Relaxed structures: Mg2CdHgTe4

One point defect at a time was put into Mg2CdHgTe4: Te vacancy (next to 2 Cd and 2 Mg); Hg vacancy. The perfect cell has 32 atoms. Its lattice was held, and the atoms relaxed.

Mg2CdHgTe4 (P1), relaxed in PBEsol (VASP):
32
Lattice="-6.2059 -2.2963 -7.7663 -7.5941 6.8889 0.0072 8.9822 2.2963 -7.7808" pbc="T T T"
Mg -1.357 4.594 -13.615
Te 1.385 0 -13.141
Cd 2.071 2.296 -11.663
Cd -5.523 4.592 -11.656
Te -2.748 -0.001 -11.192
Te 4.846 2.295 -11.199
Te -2.748 4.592 -11.192
Hg -2.063 2.295 -9.707
Hg -9.657 4.591 -9.699
Hg -2.063 6.888 -9.707
Te 0.718 2.296 -9.203
Te -6.876 4.592 -9.195
Te 0.718 6.889 -9.203
Mg -6.2 2.296 -7.773
Mg 1.394 4.592 -7.78
Mg -6.2 6.889 -7.773
Te 4.132 4.594 -7.255
Te -3.462 2.298 -7.248
Te -11.056 4.594 -7.24
Te -3.462 6.89 -7.248
Mg -2.745 0.001 -5.841
Mg 4.849 2.298 -5.849
Mg -2.745 4.594 -5.841
Te -0.004 0 -5.367
Te -7.598 2.296 -5.36
Te -0.004 4.592 -5.367
Cd 0.683 2.296 -3.89
Cd -6.911 4.592 -3.883
Te -4.136 4.592 -3.418
Hg -3.451 2.295 -1.933
Te -0.67 2.296 -1.429
Mg -7.588 6.889 0.001

A neutral Te vacancy (next to 2 Cd and 2 Mg) in Mg2CdHgTe4 (P1), 32-atom cell, relaxed in PBEsol (VASP):
31
Lattice="-6.2059 -2.2963 -7.7663 -7.5941 6.8889 0.0072 8.9822 2.2963 -7.7808" pbc="T T T"
Mg 2.753 0.021 -15.479
Mg -1.324 4.641 -13.55
Te -6.153 6.552 -13.022
Cd -5.701 3.725 -11.815
Cd 2.064 2.111 -11.717
Te -2.885 0.024 -11.205
Te 4.845 2.304 -11.185
Te -2.912 4.534 -11.249
Hg -2.044 2.303 -9.809
Hg -2.171 6.807 -9.792
Hg -9.625 4.707 -9.633
Te 0.732 2.23 -9.208
Te -6.841 4.581 -9.234
Te 0.657 6.934 -9.224
Mg 1.733 4.601 -8.28
Mg -6.248 2.316 -7.705
Mg -6.202 6.841 -7.689
Te -3.43 2.293 -7.27
Te -11.055 4.634 -7.186
Te 4.228 4.573 -7.166
Te -3.417 6.873 -7.224
Mg -2.653 0.036 -5.798
Mg -3.008 4.561 -5.785
Mg 4.92 2.243 -5.73
Te 0.068 0.332 -5.259
Te -7.566 2.305 -5.244
Cd 0.55 3.148 -4.053
Cd -6.924 4.782 -3.912
Te -4.151 4.619 -3.29
Hg -3.347 2.267 -1.875
Te -0.584 2.326 -1.456

A neutral Hg vacancy in Mg2CdHgTe4 (P1), 32-atom cell, spin-polarized, relaxed in PBEsol (VASP):
31
Lattice="-6.2059 -2.2963 -7.7663 -7.5941 6.8889 0.0072 8.9822 2.2963 -7.7808" pbc="T T T"
Mg -1.389 4.586 -13.5
Te 1.402 0.013 -13.148
Cd -5.434 4.615 -11.653
Cd 2.178 2.292 -11.636
Te -2.728 0.021 -11.208
Te 4.909 2.042 -11.025
Te -2.702 4.837 -11.013
Hg -2.07 2.411 -9.776
Hg -9.652 4.583 -9.693
Te 0.399 6.876 -9.276
Te 0.716 2.31 -9.204
Te -6.865 4.603 -9.197
Mg 1.37 4.695 -7.852
Mg 1.351 9.067 -7.85
Mg -6.198 2.288 -7.763
Mg -6.119 6.906 -7.762
Te -3.351 6.906 -7.452
Te 4.129 4.627 -7.271
Te -3.44 2.279 -7.242
Te -11.072 4.566 -7.235
Mg 4.851 2.262 -5.926
Mg -2.74 4.665 -5.912
Mg -2.787 -0.027 -5.756
Te 0.005 -0.023 -5.357
Te 0.022 4.618 -5.368
Te -7.586 2.285 -5.326
Cd 0.68 2.298 -3.896
Cd -6.974 4.584 -3.765
Te -4.156 4.576 -3.434
Hg -3.485 2.189 -2.01
Te -0.686 2.274 -1.433
